Relaxed structures: YGa2

In YGa2, every Ga atom was replaced by B or Si. Each began in the structure of YGa2, and the atoms and the lattice relaxed within its symmetry.

YSi2 (P6/mmm), relaxed in PBE (VASP):
{"group": "P6/mmm", "cell": {"a": 4.104, "c": 3.953}, "sites": [["Si", "2d", "1/3", "2/3", 0.5], ["Y", "1a", 0, 0, 0]]}

YSi2 (P6/mmm), relaxed in LAK (VASP):
{"group": "P6/mmm", "cell": {"a": 4.049, "c": 4.051}, "sites": [["Si", "2d", "1/3", "2/3", 0.5], ["Y", "1a", 0, 0, 0]]}

YSi2 (P6/mmm), held on the lattice of YGa2, relaxed in r2SCAN (our DFT code):
{"group": "P6/mmm", "cell": {"a": 4.173, "c": 4.144}, "sites": [["Si", "2d", "1/3", "2/3", 0.5], ["Y", "1a", 0, 0, 0]]}

YSi2 (P6/mmm), held on the lattice of YGa2, relaxed in PBE (VASP):
{"group": "P6/mmm", "cell": {"a": 4.218, "c": 4.121}, "sites": [["Si", "2d", "1/3", "2/3", 0.5], ["Y", "1a", 0, 0, 0]]}

YSi2 (P6/mmm), held on the lattice of YGa2, relaxed in LAK (VASP):
{"group": "P6/mmm", "cell": {"a": 4.23, "c": 4.167}, "sites": [["Si", "2d", "1/3", "2/3", 0.5], ["Y", "1a", 0, 0, 0]]}
